Relaxed structures: In6GaNAs6

One point defect at a time was put into In6GaNAs6: As vacancy (site 3 of 6); In-on-As antisite (site 3 of 6); In vacancy (site 5 of 6). The perfect cell has 42 atoms. Its lattice was held, and the atoms relaxed.

In6GaNAs6 (Cm), relaxed in r2SCAN:
{"group": "Cm", "cell": {"a": 7.229, "b": 4.174, "c": 23.993, "beta": 95.76}, "sites": [["As", "2a", 0.0756, 0.5, 0.7266], ["As", "2a", 0.1417, 0, 0.425], ["As", "2a", 0.208, 0.5, 0.1239], ["As", "2a", 0.2928, 0, 0.878], ["As", "2a", 0.3585, 0.5, 0.5758], ["As", "2a", 0.4247, 0, 0.2743], ["Ga", "2a", 0.4705, 0.5, 0.9113], ["In", "2a", 0.0389, 0.5, 0.6169], ["In", "2a", 0.1049, 0, 0.3149], ["In", "2a", 0.1712, 0.5, 0.0134], ["In", "2a", 0.256, 0, 0.7679], ["In", "2a", 0.322, 0.5, 0.4658], ["In", "2a", 0.388, 0, 0.164], ["N", "2a", 0.4974, 0.5, 0.9921]]}

In6GaNAs6 (Cm), relaxed in PBEsol:
{"group": "Cm", "cell": {"a": 7.202, "b": 4.158, "c": 23.924, "beta": 95.76}, "sites": [["As", "2a", 0.0754, 0.5, 0.7258], ["As", "2a", 0.1416, 0, 0.4242], ["As", "2a", 0.2072, 0.5, 0.1219], ["As", "2a", 0.2921, 0, 0.8762], ["As", "2a", 0.3583, 0.5, 0.575], ["As", "2a", 0.4244, 0, 0.2733], ["Ga", "2a", 0.0294, 0, 0.0888], ["In", "2a", 0.112, 0.5, 0.836], ["In", "2a", 0.178, 0, 0.5341], ["In", "2a", 0.2439, 0.5, 0.232], ["In", "2a", 0.3288, 0, 0.9869], ["In", "2a", 0.3951, 0.5, 0.6851], ["In", "2a", 0.4611, 0, 0.383], ["N", "2a", 0.0026, 0, 0.0077]]}

In6GaNAs6 (Cm), relaxed in r2SCAN+D4:
{"group": "Cm", "cell": {"a": 7.202, "b": 4.158, "c": 23.919, "beta": 95.76}, "sites": [["As", "2a", 0.0754, 0.5, 0.7259], ["As", "2a", 0.1415, 0, 0.4242], ["As", "2a", 0.2072, 0.5, 0.1219], ["As", "2a", 0.2921, 0, 0.8763], ["As", "2a", 0.3583, 0.5, 0.575], ["As", "2a", 0.4244, 0, 0.2733], ["Ga", "2a", 0.0295, 0, 0.0887], ["In", "2a", 0.112, 0.5, 0.8361], ["In", "2a", 0.178, 0, 0.5341], ["In", "2a", 0.244, 0.5, 0.232], ["In", "2a", 0.3288, 0, 0.9867], ["In", "2a", 0.3951, 0.5, 0.6851], ["In", "2a", 0.4611, 0, 0.383], ["N", "2a", 0.0026, 0, 0.0077]]}

A neutral As vacancy (site 3 of 6) in In6GaNAs6 (Cm), 42-atom cell, relaxed in r2SCAN:
41
Lattice="0 -7.2292 0 -6.2606 -3.6146 0 2.0869 -1.2049 -23.8721" pbc="T T T"
N -2.081 -8.437 -23.69
N -4.168 -4.83 -23.692
N 0.012 -4.819 -23.692
Ga -4.166 -4.826 -21.752
Ga 0.01 -4.823 -21.752
Ga -2.08 -8.438 -21.75
As 0.009 -7.232 -20.955
As -2.08 -3.621 -20.955
As -4.165 -7.234 -20.939
In -4.159 -7.238 -18.285
In 0.007 -7.225 -18.309
In -2.087 -3.623 -18.309
As -4.166 -9.653 -17.305
As -2.071 -6.024 -17.305
As -0.002 -2.409 -17.342
In -4.156 -9.618 -14.659
In -2.096 -6.05 -14.659
In 0.013 -2.417 -14.712
As -2.072 -8.443 -13.655
As -4.18 -4.833 -13.698
As 0.009 -4.807 -13.698
In -4.327 -5.251 -11.058
In 0.297 -4.471 -11.058
In -2.436 -8.232 -10.996
As -0.011 -7.117 -10.313
As -2.19 -3.661 -10.313
In 0.018 -7.22 -7.714
In -2.086 -3.635 -7.714
In -4.144 -7.247 -7.22
As -4.157 -9.729 -6.593
As -2.001 -5.994 -6.593
As -0.049 -2.381 -6.648
In -0.005 -2.407 -3.972
In -4.167 -9.656 -3.93
In -2.069 -6.022 -3.93
As -2.082 -8.437 -2.985
As -4.174 -4.838 -2.985
As 0.016 -4.81 -2.985
In -2.071 -8.443 -0.317
In -4.177 -4.829 -0.316
In 0.007 -4.812 -0.316

A neutral As vacancy (site 3 of 6) in In6GaNAs6 (Cm), 42-atom cell, relaxed in PBEsol:
41
Lattice="0 -7.2024 0 -6.2374 -3.6012 0 2.0791 -1.2004 -23.8031" pbc="T T T"
N -2.076 -8.405 -23.641
N -4.156 -4.807 -23.64
N 0.006 -4.801 -23.64
Ga -2.077 -8.404 -21.703
Ga -4.154 -4.806 -21.702
Ga 0.005 -4.803 -21.702
As -4.154 -7.205 -20.883
As 0.004 -7.204 -20.897
As -2.076 -3.604 -20.897
In 0.002 -7.201 -18.263
In -2.08 -3.604 -18.263
In -4.154 -7.205 -18.24
As -4.156 -9.615 -17.234
As -2.068 -5.998 -17.234
As -0.008 -2.396 -17.246
In -4.153 -9.577 -14.59
In -2.099 -6.019 -14.59
In 0.009 -2.406 -14.608
As -2.081 -8.402 -13.553
As -4.165 -4.806 -13.584
As 0 -4.794 -13.584
In -2.489 -8.166 -10.862
In -4.217 -5.275 -10.907
In 0.38 -4.514 -10.907
As -0.007 -7.156 -10.301
As -2.123 -3.618 -10.301
In 0.012 -7.2 -7.706
In -2.075 -3.612 -7.706
In -4.136 -7.215 -7.365
As -4.147 -9.673 -6.617
As -2.013 -5.977 -6.617
As -0.04 -2.378 -6.645
In -4.154 -9.604 -3.969
In -2.077 -6.005 -3.969
In 0.005 -2.404 -3.991
As -2.072 -8.407 -3.004
As -4.158 -4.806 -3.004
As 0.004 -4.799 -3.004
In -2.072 -8.407 -0.344
In -4.16 -4.804 -0.344
In 0.002 -4.799 -0.344

A neutral As vacancy (site 3 of 6) in In6GaNAs6 (Cm), 42-atom cell, relaxed in r2SCAN+D4:
41
Lattice="0 -7.202 0 -6.2371 -3.601 0 2.079 -1.2003 -23.7983" pbc="T T T"
N -2.073 -8.406 -23.623
N -4.151 -4.813 -23.625
N 0.013 -4.802 -23.625
Ga -2.072 -8.406 -21.686
Ga -4.149 -4.808 -21.687
Ga 0.01 -4.805 -21.687
As -4.149 -7.207 -20.874
As 0.009 -7.205 -20.891
As -2.072 -3.608 -20.891
In 0.008 -7.197 -18.253
In -2.08 -3.61 -18.253
In -4.143 -7.211 -18.228
As -0.003 -2.399 -17.281
As -4.15 -9.617 -17.241
As -2.063 -6.002 -17.241
In 0.008 -2.405 -14.657
In -4.137 -9.58 -14.601
In -2.088 -6.031 -14.601
As -2.065 -8.411 -13.581
As -4.165 -4.817 -13.641
As 0.01 -4.787 -13.641
In -4.328 -5.239 -11.006
In 0.294 -4.435 -11.006
In -2.444 -8.191 -10.92
As -0.017 -7.075 -10.281
As -2.197 -3.65 -10.281
In 0.024 -7.193 -7.69
In -2.074 -3.626 -7.69
In -4.115 -7.227 -7.276
As -4.135 -9.687 -6.578
As -1.994 -5.979 -6.578
As -0.033 -2.382 -6.645
In 0.003 -2.402 -3.978
In -4.15 -9.613 -3.927
In -2.066 -6.003 -3.927
As -2.067 -8.409 -2.981
As -4.159 -4.817 -2.981
As 0.013 -4.793 -2.981
In -2.061 -8.413 -0.323
In -4.161 -4.812 -0.322
In 0.007 -4.793 -0.322

A neutral In-on-As antisite (site 3 of 6) in In6GaNAs6 (Cm), 42-atom cell, spin-polarized, relaxed in r2SCAN:
42
Lattice="0 -7.2292 0 -6.2606 -3.6146 0 2.0869 -1.2049 -23.8721" pbc="T T T"
N -2.083 -8.436 -23.666
N -4.175 -4.811 -23.677
N -0.008 -4.823 -23.677
Ga -4.175 -4.815 -21.757
Ga -0.005 -4.821 -21.757
Ga -2.085 -8.435 -21.748
As -4.176 -7.228 -20.996
As 0 -7.229 -20.975
As -2.087 -3.614 -20.975
In -4.178 -7.227 -18.391
In -0.001 -7.231 -18.366
In -2.085 -3.613 -18.366
As -4.175 -9.631 -17.425
As -2.095 -6.027 -17.425
As 0.006 -2.413 -17.411
In -4.185 -9.617 -14.831
In -2.112 -6.026 -14.831
In 0.029 -2.427 -14.813
As -2.069 -8.445 -13.884
As -4.172 -4.787 -13.851
As -0.027 -4.837 -13.851
In -2.058 -8.45 -11.302
In -0.005 -4.876 -11.256
In -4.127 -4.786 -11.256
As 0 -7.269 -10.146
As -2.053 -3.595 -10.146
In -4.183 -7.224 -9.926
In -0.007 -7.23 -7.46
In -2.09 -3.608 -7.46
In -4.186 -7.222 -7.254
As -4.18 -9.679 -6.444
As -2.055 -5.999 -6.444
As -0.045 -2.384 -6.429
In -4.176 -9.675 -3.829
In -2.057 -6.004 -3.829
In -0.034 -2.39 -3.816
As -2.115 -8.418 -2.899
As -4.174 -4.845 -2.898
As 0.022 -4.806 -2.898
In -2.103 -8.425 -0.284
In -4.168 -4.82 -0.284
In 0.003 -4.824 -0.284

A neutral In-on-As antisite (site 3 of 6) in In6GaNAs6 (Cm), 42-atom cell, spin-polarized, relaxed in PBEsol:
42
Lattice="0 -7.2024 0 -6.2374 -3.6012 0 2.0791 -1.2004 -23.8031" pbc="T T T"
N -2.075 -8.405 -23.603
N -4.158 -4.795 -23.615
N -0.006 -4.805 -23.615
Ga -2.076 -8.404 -21.681
Ga -4.159 -4.797 -21.692
Ga -0.004 -4.803 -21.692
As -4.16 -7.201 -20.94
As 0 -7.202 -20.918
As -2.079 -3.601 -20.918
In -4.164 -7.199 -18.343
In -0.001 -7.205 -18.316
In -2.077 -3.599 -18.316
As -4.16 -9.595 -17.378
As -2.087 -6.005 -17.378
As 0.006 -2.404 -17.361
In -4.17 -9.577 -14.792
In -2.108 -6.005 -14.792
In 0.032 -2.42 -14.769
As -2.06 -8.414 -13.844
As -4.156 -4.766 -13.809
As -0.03 -4.822 -13.809
In -2.069 -8.409 -11.268
In 0.003 -4.858 -11.222
In -4.108 -4.776 -11.222
As -0.002 -7.247 -10.119
As -2.041 -3.577 -10.119
In -4.17 -7.196 -9.875
In -0.008 -7.204 -7.452
In -2.082 -3.594 -7.452
In -4.171 -7.195 -7.212
As -4.165 -9.648 -6.426
As -2.043 -5.974 -6.426
As -0.051 -2.372 -6.408
In -4.16 -9.644 -3.82
In -2.044 -5.98 -3.82
In -0.037 -2.379 -3.804
As -2.111 -8.384 -2.888
As -4.157 -4.832 -2.887
As 0.027 -4.787 -2.887
In -2.093 -8.394 -0.277
In -4.154 -4.803 -0.277
In 0.004 -4.805 -0.277

A neutral In-on-As antisite (site 3 of 6) in In6GaNAs6 (Cm), 42-atom cell, spin-polarized, relaxed in r2SCAN+D4:
42
Lattice="0 -7.202 0 -6.2371 -3.601 0 2.079 -1.2003 -23.7983" pbc="T T T"
N -2.076 -8.404 -23.597
N -4.159 -4.794 -23.608
N -0.007 -4.804 -23.608
Ga -2.078 -8.403 -21.681
Ga -4.16 -4.797 -21.69
Ga -0.005 -4.802 -21.69
As -4.161 -7.2 -20.933
As -0.001 -7.201 -20.913
As -2.08 -3.601 -20.913
In -4.163 -7.199 -18.338
In -0.001 -7.204 -18.313
In -2.077 -3.599 -18.313
As -4.16 -9.595 -17.374
As -2.087 -6.004 -17.374
As 0.005 -2.404 -17.358
In -4.17 -9.58 -14.788
In -2.105 -6.003 -14.788
In 0.03 -2.418 -14.768
As -2.062 -8.412 -13.842
As -4.156 -4.768 -13.807
As -0.028 -4.82 -13.807
In -2.058 -8.415 -11.268
In 0.001 -4.859 -11.22
In -4.107 -4.774 -11.22
As 0.001 -7.245 -10.115
As -2.041 -3.58 -10.115
In -4.167 -7.197 -9.886
In -0.007 -7.203 -7.441
In -2.082 -3.594 -7.441
In -4.171 -7.194 -7.223
As -4.165 -9.645 -6.422
As -2.046 -5.975 -6.422
As -0.048 -2.373 -6.405
In -4.16 -9.64 -3.816
In -2.048 -5.981 -3.816
In -0.035 -2.38 -3.801
As -2.109 -8.385 -2.886
As -4.158 -4.828 -2.885
As 0.024 -4.788 -2.885
In -2.094 -8.394 -0.281
In -4.154 -4.802 -0.28
In 0.003 -4.804 -0.28

A neutral In vacancy (site 5 of 6) in In6GaNAs6 (Cm), 42-atom cell, spin-polarized, relaxed in r2SCAN:
41
Lattice="0 -7.2292 0 -6.2606 -3.6146 0 2.0869 -1.2049 -23.8721" pbc="T T T"
N -2.091 -8.432 -23.653
N -4.168 -4.82 -23.653
N 0.004 -4.824 -23.653
Ga -2.082 -8.437 -21.714
Ga -4.174 -4.823 -21.714
Ga 0.003 -4.818 -21.714
As -4.175 -7.229 -20.908
As 0.002 -7.235 -20.91
As -2.081 -3.614 -20.91
In 0.002 -7.363 -18.253
In -4.287 -7.164 -18.252
In -1.97 -3.549 -18.253
As -4.172 -9.64 -17.325
As -2.085 -6.025 -17.325
As 0.001 -2.41 -16.963
In -4.174 -9.639 -14.66
In -2.087 -6.025 -14.66
As -1.801 -8.599 -13.869
As -4.46 -4.986 -13.87
As 0.001 -4.488 -13.87
In -2.082 -8.437 -11.262
In -4.184 -4.823 -11.262
In -0.002 -4.809 -11.262
As -4.171 -7.231 -10.206
As -0.003 -7.221 -10.207
As -2.095 -3.616 -10.207
In -4.167 -7.233 -7.585
In -0.002 -7.218 -7.585
In -2.098 -3.619 -7.585
As -4.175 -9.638 -6.563
As -2.088 -6.024 -6.563
As -0.002 -2.408 -6.588
In -4.175 -9.639 -3.924
In -2.088 -6.023 -3.924
In -0.001 -2.409 -3.943
As -2.084 -8.436 -2.948
As -4.178 -4.821 -2.948
As -0.001 -4.815 -2.948
In -2.081 -8.437 -0.283
In -4.178 -4.823 -0.283
In 0.001 -4.815 -0.283

A neutral In vacancy (site 5 of 6) in In6GaNAs6 (Cm), 42-atom cell, spin-polarized, relaxed in PBEsol:
41
Lattice="0 -7.2024 0 -6.2374 -3.6012 0 2.0791 -1.2004 -23.8031" pbc="T T T"
N -2.087 -8.398 -23.571
N -4.151 -4.798 -23.57
N 0.001 -4.81 -23.57
Ga -2.074 -8.406 -21.627
Ga -4.158 -4.803 -21.626
Ga 0.001 -4.801 -21.626
As -4.162 -7.2 -20.816
As 0.002 -7.211 -20.815
As -2.071 -3.599 -20.815
In 0.002 -7.325 -18.157
In -4.259 -7.144 -18.159
In -1.971 -3.541 -18.157
As -4.156 -9.606 -17.229
As -2.076 -6.003 -17.229
As 0.005 -2.404 -16.86
In -4.158 -9.598 -14.546
In -2.083 -6.005 -14.546
As -1.667 -8.641 -13.894
As -4.566 -5.033 -13.892
As -0.004 -4.332 -13.892
In -2.053 -8.418 -11.285
In -4.191 -4.817 -11.282
In -0.003 -4.766 -11.282
As -4.137 -7.215 -10.218
As -0.004 -7.172 -10.218
As -2.107 -3.613 -10.218
In -4.145 -7.21 -7.598
In -0.001 -7.186 -7.597
In -2.093 -3.609 -7.597
As -4.159 -9.603 -6.559
As -2.08 -6.002 -6.559
As -0.001 -2.4 -6.601
In -0.001 -2.4 -3.955
In -4.159 -9.603 -3.922
In -2.08 -6.001 -3.922
As -2.074 -8.406 -2.939
As -4.165 -4.805 -2.94
As -0.001 -4.794 -2.94
In -2.075 -8.405 -0.268
In -4.163 -4.804 -0.27
In -0.001 -4.796 -0.27

A neutral In vacancy (site 5 of 6) in In6GaNAs6 (Cm), 42-atom cell, spin-polarized, relaxed in r2SCAN+D4:
41
Lattice="0 -7.202 0 -6.2371 -3.601 0 2.079 -1.2003 -23.7983" pbc="T T T"
N -2.083 -8.4 -23.579
N -4.152 -4.801 -23.578
N 0.002 -4.807 -23.578
Ga -2.074 -8.405 -21.642
Ga -4.159 -4.803 -21.642
Ga 0.002 -4.8 -21.642
As -4.16 -7.201 -20.843
As 0.002 -7.208 -20.842
As -2.073 -3.6 -20.842
In 0.002 -7.337 -18.192
In -4.272 -7.136 -18.193
In -1.961 -3.535 -18.192
As -4.157 -9.604 -17.268
As -2.078 -6.002 -17.268
As 0.003 -2.402 -16.898
In -4.157 -9.6 -14.607
In -2.081 -6.004 -14.607
As -1.77 -8.581 -13.838
As -4.465 -4.977 -13.84
As -0.002 -4.448 -13.84
In -2.071 -8.407 -11.239
In -4.171 -4.807 -11.238
In -0.002 -4.788 -11.238
As -4.152 -7.205 -10.179
As -0.002 -7.191 -10.18
As -2.089 -3.604 -10.18
In -4.15 -7.206 -7.566
In -0.002 -7.189 -7.567
In -2.091 -3.606 -7.567
As -0.002 -2.399 -6.57
As -4.159 -9.602 -6.542
As -2.081 -6.001 -6.542
In -4.159 -9.602 -3.91
In -2.08 -6.001 -3.91
In -0.001 -2.4 -3.933
As -2.075 -8.404 -2.934
As -4.163 -4.803 -2.934
As -0.001 -4.796 -2.934
In -2.075 -8.405 -0.278
In -4.161 -4.804 -0.279
In 0.001 -4.797 -0.279
